Relaxed structures: SnSe2

Sheets with different numbers of (0001) layers were taken from layered SnSe2, stacked as in the bulk. Each sheet stands free in vacuum, and its atoms and in-plane lattice relaxed.

A sheet of SnSe2 (P-3m1), 1 layer, relaxed in PBE+D3(BJ) (GPAW):
3
Lattice="3.8195 0 0 -1.9097 3.3078 0 0 0 16.1881" pbc="T T F"
Se 0 2.205 6.495
Sn 0 0 8.094
Se 1.91 1.103 9.693

A sheet of SnSe2 (P-3m1), 1 layer, relaxed in LDA (VASP):
3
Lattice="3.7773 0 0 -1.8886 3.2712 0 0 0 16.1881" pbc="T T F"
Se 0 2.181 6.511
Sn 0 0 8.094
Se 1.889 1.09 9.677

A sheet of SnSe2 (P-3m1), 2 layers, relaxed in PBE+D3(BJ) (GPAW):
6
Lattice="3.8276 0 0 -1.9138 3.3148 0 0 0 22.1968" pbc="T T F"
Se 0 2.21 6.499
Sn 0 0 8.094
Se 1.914 1.105 9.69
Se 0 2.21 12.507
Sn 0 0 14.102
Se 1.914 1.105 15.698

A sheet of SnSe2 (P-3m1), 2 layers, relaxed in LDA (VASP):
6
Lattice="3.7955 0 0 -1.8978 3.287 0 0 0 22.1968" pbc="T T F"
Se 0 2.191 6.593
Sn 0 0 8.169
Se 1.898 1.096 9.754
Se 0 2.191 12.443
Sn 0 0 14.028
Se 1.898 1.096 15.604

A sheet of SnSe2 (P-3m1), 4 layers, relaxed in PBE+D3(BJ) (GPAW):
12
Lattice="3.831 0 0 -1.9155 3.3177 0 0 0 34.214" pbc="T T F"
Se 0 2.212 6.486
Sn 0 0 8.08
Se 1.916 1.106 9.675
Se 0 2.212 12.501
Sn 0 0 14.094
Se 1.916 1.106 15.687
Se 0 2.212 18.527
Sn 0 0 20.12
Se 1.916 1.106 21.713
Se 0 2.212 24.539
Sn 0 0 26.134
Se 1.916 1.106 27.728

A sheet of SnSe2 (P-3m1), 4 layers, relaxed in LDA (VASP):
12
Lattice="3.8022 0 0 -1.9011 3.2928 0 0 0 34.214" pbc="T T F"
Se 0 2.195 6.7
Sn 0 0 8.274
Se 1.901 1.098 9.857
Se 0 2.195 12.564
Sn 0 0 14.147
Se 1.901 1.098 15.729
Se 0 2.195 18.485
Sn 0 0 20.067
Se 1.901 1.098 21.65
Se 0 2.195 24.357
Sn 0 0 25.94
Se 1.901 1.098 27.514
